Relaxed structures: ZrNi2Si2

In ZrNi2Si2, one Ni atom in 10 was replaced by Pd or Au. All runs used one cell of 25 atoms, in which the atoms and the lattice relaxed.

ZrNi2Si2 (I4/mmm), relaxed in HSEsol:
{"group": "I4/mmm", "cell": {"a": 3.73, "c": 9.499}, "sites": [["Ni", "4d", 0, 0.5, 0.25], ["Si", "4e", 0, 0, 0.3782], ["Zr", "2a", 0, 0, 0]]}

Pd substituting for Ni in ZrNi2Si2 (I4/mmm), 1 in 10, relaxed in r2SCAN:
{"group": "I-4", "cell": {"a": 8.428, "c": 9.708}, "sites": [["Ni", "2b", 0, 0, 0.5], ["Ni", "8g", 0.0981, 0.7005, 0.4987], ["Ni", "8g", 0.1006, 0.6983, 0.0007], ["Pd", "2a", 0, 0, 0], ["Si", "4f", 0, 0.5, 0.13], ["Si", "8g", 0.1005, 0.2001, 0.6282], ["Si", "8g", 0.1038, 0.2086, 0.8669], ["Zr", "2d", 0, 0.5, 0.75], ["Zr", "8g", 0.0995, 0.2008, 0.2524]]}

Pd substituting for Ni in ZrNi2Si2 (I4/mmm), 1 in 10, relaxed in PBEsol:
{"group": "I-4", "cell": {"a": 8.382, "c": 9.699}, "sites": [["Ni", "2b", 0, 0, 0.5], ["Ni", "8g", 0.098, 0.7005, 0.4986], ["Ni", "8g", 0.1006, 0.6985, 0.0007], ["Pd", "2a", 0, 0, 0], ["Si", "4f", 0, 0.5, 0.1304], ["Si", "8g", 0.1004, 0.2, 0.6287], ["Si", "8g", 0.1039, 0.2087, 0.8666], ["Zr", "2d", 0, 0.5, 0.75], ["Zr", "8g", 0.0993, 0.2005, 0.252]]}

Pd substituting for Ni in ZrNi2Si2 (I4/mmm), 1 in 10, relaxed in r2SCAN+rVV10:
{"group": "I-4", "cell": {"a": 8.405, "c": 9.696}, "sites": [["Ni", "2b", 0, 0, 0.5], ["Ni", "8g", 0.0981, 0.7005, 0.4987], ["Ni", "8g", 0.1006, 0.6984, 0.0007], ["Pd", "2a", 0, 0, 0], ["Si", "4f", 0, 0.5, 0.1301], ["Si", "8g", 0.1004, 0.2001, 0.6283], ["Si", "8g", 0.1038, 0.2086, 0.8668], ["Zr", "2d", 0, 0.5, 0.75], ["Zr", "8g", 0.0994, 0.2007, 0.2523]]}

Pd substituting for Ni in ZrNi2Si2 (I4/mmm), 1 in 10, relaxed in HSE06:
{"group": "I-4", "cell": {"a": 8.443, "c": 9.627}, "sites": [["Ni", "2b", 0, 0, 0.5], ["Ni", "8g", 0.0977, 0.7007, 0.4986], ["Ni", "8g", 0.1001, 0.6991, 0.0007], ["Pd", "2a", 0, 0, 0], ["Si", "4f", 0, 0.5, 0.129], ["Si", "8g", 0.1006, 0.2003, 0.6271], ["Si", "8g", 0.1042, 0.2091, 0.8677], ["Zr", "2d", 0, 0.5, 0.75], ["Zr", "8g", 0.0994, 0.2008, 0.2522]]}

Au substituting for Ni in ZrNi2Si2 (I4/mmm), 1 in 10, relaxed in r2SCAN:
{"group": "I-4", "cell": {"a": 8.442, "c": 9.755}, "sites": [["Au", "2a", 0, 0, 0], ["Ni", "2b", 0, 0, 0.5], ["Ni", "8g", 0.0975, 0.7009, 0.4976], ["Ni", "8g", 0.1006, 0.6981, 0.0009], ["Si", "4f", 0, 0.5, 0.1301], ["Si", "8g", 0.1005, 0.2001, 0.6273], ["Si", "8g", 0.1064, 0.2139, 0.8644], ["Zr", "2d", 0, 0.5, 0.75], ["Zr", "8g", 0.0988, 0.201, 0.2536]]}

Au substituting for Ni in ZrNi2Si2 (I4/mmm), 1 in 10, relaxed in PBEsol:
{"group": "I-4", "cell": {"a": 8.394, "c": 9.747}, "sites": [["Au", "2a", 0, 0, 0], ["Ni", "2b", 0, 0, 0.5], ["Ni", "8g", 0.0974, 0.7009, 0.4973], ["Ni", "8g", 0.1005, 0.6982, 0.0009], ["Si", "4f", 0, 0.5, 0.1306], ["Si", "8g", 0.1002, 0.2001, 0.6279], ["Si", "8g", 0.1066, 0.2141, 0.8642], ["Zr", "2d", 0, 0.5, 0.75], ["Zr", "8g", 0.0987, 0.2006, 0.2531]]}

Au substituting for Ni in ZrNi2Si2 (I4/mmm), 1 in 10, relaxed in r2SCAN+rVV10:
{"group": "I-4", "cell": {"a": 8.418, "c": 9.741}, "sites": [["Au", "2a", 0, 0, 0], ["Ni", "2b", 0, 0, 0.5], ["Ni", "8g", 0.0975, 0.7008, 0.4976], ["Ni", "8g", 0.1005, 0.6981, 0.0009], ["Si", "4f", 0, 0.5, 0.1302], ["Si", "8g", 0.1004, 0.2002, 0.6274], ["Si", "8g", 0.1065, 0.2139, 0.8643], ["Zr", "2d", 0, 0.5, 0.75], ["Zr", "8g", 0.0988, 0.2009, 0.2534]]}

Au substituting for Ni in ZrNi2Si2 (I4/mmm), 1 in 10, relaxed in HSE06:
{"group": "I-4", "cell": {"a": 8.459, "c": 9.67}, "sites": [["Au", "2a", 0, 0, 0], ["Ni", "2b", 0, 0, 0.5], ["Ni", "8g", 0.0969, 0.7011, 0.4977], ["Ni", "8g", 0.0997, 0.6994, 0.001], ["Si", "4f", 0, 0.5, 0.129], ["Si", "8g", 0.1008, 0.2005, 0.6259], ["Si", "8g", 0.1069, 0.2146, 0.8648], ["Zr", "2d", 0, 0.5, 0.75], ["Zr", "8g", 0.0986, 0.2011, 0.2535]]}

Au substituting for Ni in ZrNi2Si2 (I4/mmm), 1 in 10, relaxed in HSEsol:
{"group": "I-4", "cell": {"a": 8.396, "c": 9.61}, "sites": [["Au", "2a", 0, 0, 0], ["Ni", "2b", 0, 0, 0.5], ["Ni", "8g", 0.0968, 0.701, 0.4976], ["Ni", "8g", 0.0995, 0.6996, 0.001], ["Si", "4f", 0, 0.5, 0.1288], ["Si", "8g", 0.1008, 0.2006, 0.6256], ["Si", "8g", 0.1071, 0.2148, 0.865], ["Zr", "2d", 0, 0.5, 0.75], ["Zr", "8g", 0.0984, 0.2009, 0.2533]]}
